Relaxed structures: Pa3Sb4

A uniaxial stress strained Pa3Sb4 along [110]. Positive strain is tensile. The atoms and the rest of the lattice relaxed, so that the only stress is the imposed one.

Pa3Sb4 (I-43d), -1% uniaxial strain along [110], relaxed in r2SCAN:
{"group": "Fdd2", "cell": {"a": 12.803, "b": 12.984, "c": 9.164}, "sites": [["Pa", "8a", 0, 0, 0.375], ["Pa", "16b", 0.0627, 0.3127, 0.2499], ["Sb", "16b", 0.046, 0.375, 0.5791], ["Sb", "16b", 0.1245, 0.2959, 0.921]]}

Pa3Sb4 (I-43d), -1% uniaxial strain along [110], relaxed in PBEsol:
{"group": "Fdd2", "cell": {"a": 12.634, "b": 12.816, "c": 9.041}, "sites": [["Pa", "8a", 0, 0, 0.375], ["Pa", "16b", 0.0626, 0.3126, 0.2498], ["Sb", "16b", 0.0453, 0.375, 0.5799], ["Sb", "16b", 0.1245, 0.2951, 0.9203]]}

Pa3Sb4 (I-43d), -0.5% uniaxial strain along [110], relaxed in r2SCAN:
{"group": "Fdd2", "cell": {"a": 12.868, "b": 12.958, "c": 9.154}, "sites": [["Pa", "8a", 0, 0, 0.375], ["Pa", "16b", 0.0626, 0.3126, 0.25], ["Sb", "16b", 0.046, 0.375, 0.5791], ["Sb", "16b", 0.1247, 0.2959, 0.921]]}

Pa3Sb4 (I-43d), -0.5% uniaxial strain along [110], relaxed in PBEsol:
{"group": "Fdd2", "cell": {"a": 12.698, "b": 12.789, "c": 9.033}, "sites": [["Pa", "8a", 0, 0, 0.375], ["Pa", "16b", 0.0626, 0.3126, 0.2499], ["Sb", "16b", 0.0453, 0.375, 0.5798], ["Sb", "16b", 0.1248, 0.2952, 0.9202]]}

Pa3Sb4 (I-43d), +0.5% uniaxial strain along [110], relaxed in r2SCAN:
{"group": "Fdd2", "cell": {"a": 12.908, "b": 12.997, "c": 9.135}, "sites": [["Pa", "8a", 0, 0, 0.875], ["Pa", "16b", 0.0624, 0.3124, 0.75], ["Sb", "16b", 0.046, 0.3753, 0.079], ["Sb", "16b", 0.125, 0.046, 0.171]]}

Pa3Sb4 (I-43d), +0.5% uniaxial strain along [110], relaxed in PBEsol:
{"group": "Fdd2", "cell": {"a": 12.736, "b": 12.826, "c": 9.015}, "sites": [["Pa", "8a", 0, 0, 0.875], ["Pa", "16b", 0.0624, 0.3124, 0.7499], ["Sb", "16b", 0.0453, 0.3752, 0.0798], ["Sb", "16b", 0.125, 0.0452, 0.1703]]}

Pa3Sb4 (I-43d), +1% uniaxial strain along [110], relaxed in r2SCAN:
{"group": "Fdd2", "cell": {"a": 12.884, "b": 13.062, "c": 9.125}, "sites": [["Pa", "8a", 0, 0, 0.875], ["Pa", "16b", 0.0622, 0.3123, 0.7499], ["Sb", "16b", 0.046, 0.3755, 0.079], ["Sb", "16b", 0.125, 0.046, 0.1711]]}

Pa3Sb4 (I-43d), +1% uniaxial strain along [110], relaxed in PBEsol:
{"group": "Fdd2", "cell": {"a": 12.711, "b": 12.89, "c": 9.007}, "sites": [["Pa", "8a", 0, 0, 0.8749], ["Pa", "16b", 0.0623, 0.3123, 0.7499], ["Sb", "16b", 0.0453, 0.3755, 0.0798], ["Sb", "16b", 0.125, 0.0452, 0.1703]]}

Pa3Sb4 (I-43d), +1% uniaxial strain along [110], other dimensions held, relaxed in r2SCAN:
{"group": "Fdd2", "cell": {"a": 12.932, "b": 13.062, "c": 9.145}, "sites": [["Pa", "8a", 0, 0, 0.875], ["Pa", "16b", 0.0623, 0.3123, 0.75], ["Sb", "16b", 0.0461, 0.3754, 0.0789], ["Sb", "16b", 0.1249, 0.0461, 0.1711]]}

Pa3Sb4 (I-43d), +1% uniaxial strain along [110], other dimensions held, relaxed in PBEsol:
{"group": "Fdd2", "cell": {"a": 12.762, "b": 12.89, "c": 9.024}, "sites": [["Pa", "8a", 0, 0, 0.8749], ["Pa", "16b", 0.0623, 0.3123, 0.7499], ["Sb", "16b", 0.0453, 0.3754, 0.0797], ["Sb", "16b", 0.1249, 0.0452, 0.1704]]}
